Relaxed structures: TaNi4Cu

One point defect at a time was put into TaNi4Cu: Cu vacancy; C interstitial. The perfect cell has 24 atoms. Its lattice was held, and the atoms relaxed.

TaNi4Cu (F-43m), relaxed in PBEsol:
{"group": "F-43m", "cell": {"a": 6.536}, "sites": [["Cu", "4d", 0.25, 0.25, 0.75], ["Ni", "16e", 0.1245, 0.1245, 0.3755], ["Ta", "4a", 0, 0, 0]]}

A neutral Cu vacancy in TaNi4Cu (F-43m), 24-atom cell, relaxed in r2SCAN:
{"group": "P-43m", "cell": {"a": 6.553}, "sites": [["Cu", "3d", 0, 0, 0.5], ["Ni", "4e", 0.1256, 0.1256, 0.1256], ["Ni", "12i", 0.1255, 0.3744, 0.3744], ["Ta", "4e", 0.2519, 0.2519, 0.7481]]}

A neutral Cu vacancy in TaNi4Cu (F-43m), 24-atom cell, relaxed in PBEsol:
{"group": "P-43m", "cell": {"a": 6.536}, "sites": [["Cu", "3d", 0, 0, 0.5], ["Ni", "4e", 0.1255, 0.1255, 0.1255], ["Ni", "12i", 0.1254, 0.3744, 0.3744], ["Ta", "4e", 0.2519, 0.2519, 0.7481]]}

A neutral C interstitial in TaNi4Cu (F-43m), 24-atom cell, relaxed in r2SCAN:
25
Lattice="0 -6.5527 0 0 0 6.5527 -6.5527 0 0" pbc="T T T"
Ta -6.484 -6.46 0.07
Ta -3.273 -3.152 0.073
Ni -4.052 -5.631 0.821
Ni -5.807 -4.084 0.764
Ni -0.787 -2.37 0.915
Ni -2.517 -0.804 0.88
Cu -1.602 -4.863 1.522
Cu -4.944 -1.603 1.629
Ni -4.168 -3.93 2.388
Ni -5.686 -5.662 2.49
Ni -0.839 -0.64 2.484
Ni -2.357 -2.414 2.637
Ta -3.369 -0.085 3.22
Ta -6.524 -3.208 3.287
Ni -2.413 -4.507 3.745
Ni -5.658 -0.881 4.009
Ni -4.042 -2.54 4.24
Ni -0.566 -5.705 4.269
C -2.235 -2.959 4.609
Cu -4.859 -4.874 4.948
Cu -1.497 -1.283 4.996
Ni -0.927 -3.865 5.668
Ni -4.102 -0.703 5.735
Ni -2.386 -5.689 5.785
Ni -5.729 -2.357 5.81

A neutral C interstitial in TaNi4Cu (F-43m), 24-atom cell, relaxed in PBEsol:
25
Lattice="0 -6.5357 0 0 0 6.5357 -6.5357 0 0" pbc="T T T"
Ta -6.463 -6.445 0.074
Ta -3.261 -3.158 0.052
Ni -5.798 -4.086 0.745
Ni -4.041 -5.625 0.829
Ni -0.777 -2.365 0.905
Ni -2.515 -0.822 0.883
Cu -1.6 -4.853 1.556
Cu -4.932 -1.6 1.618
Ni -4.167 -3.901 2.359
Ni -5.671 -5.639 2.489
Ni -0.832 -0.644 2.475
Ni -2.337 -2.429 2.621
Ta -3.357 -0.107 3.206
Ta -6.511 -3.199 3.285
Ni -2.484 -4.506 3.789
Ni -5.644 -0.869 4.003
Ni -0.586 -5.676 4.248
Ni -4.024 -2.53 4.223
C -2.191 -2.918 4.541
Cu -4.851 -4.868 4.931
Cu -1.487 -1.265 5.004
Ni -0.932 -3.838 5.639
Ni -4.078 -0.699 5.714
Ni -2.357 -5.673 5.811
Ni -5.702 -2.35 5.793
